Relaxed structures: ScInO3

Biaxial strain was applied to ScInO3 in the (0001) plane. Positive strain is tensile. The atoms and the rest of the lattice relaxed, so that the only stress is the imposed one.

ScInO3 (R32), +1% biaxial strain in the (0001) plane, relaxed in PBEsol (Quantum ESPRESSO):
{"group": "R32", "cell": {"a": 5.45, "c": 14.279}, "sites": [["In", "6c", 0, 0, 0.3925], ["O", "9d", 0, 0.2882, 0], ["O", "9e", 0, 0.6927, 0.5], ["Sc", "6c", 0, 0, 0.1069]]}

ScInO3 (R32), +2% biaxial strain in the (0001) plane, relaxed in PBEsol (Quantum ESPRESSO):
{"group": "R32", "cell": {"a": 5.504, "c": 14.139}, "sites": [["In", "6c", 0, 0, 0.3918], ["O", "9d", 0, 0.2878, 0], ["O", "9e", 0, 0.693, 0.5], ["Sc", "6c", 0, 0, 0.1076]]}

ScInO3 (R32), +3% biaxial strain in the (0001) plane, relaxed in PBEsol (Quantum ESPRESSO):
{"group": "R32", "cell": {"a": 5.558, "c": 14.003}, "sites": [["In", "6c", 0, 0, 0.3912], ["O", "9d", 0, 0.2875, 0], ["O", "9e", 0, 0.6933, 0.5], ["Sc", "6c", 0, 0, 0.1084]]}

ScInO3 (R32), +3% biaxial strain in the (0001) plane, other dimensions held, relaxed in PBEsol (Quantum ESPRESSO):
{"group": "R32", "cell": {"a": 5.558, "c": 14.434}, "sites": [["In", "6c", 0, 0, 0.3928], ["O", "9d", 0, 0.288, 0], ["O", "9e", 0, 0.6924, 0.5], ["Sc", "6c", 0, 0, 0.1067]]}
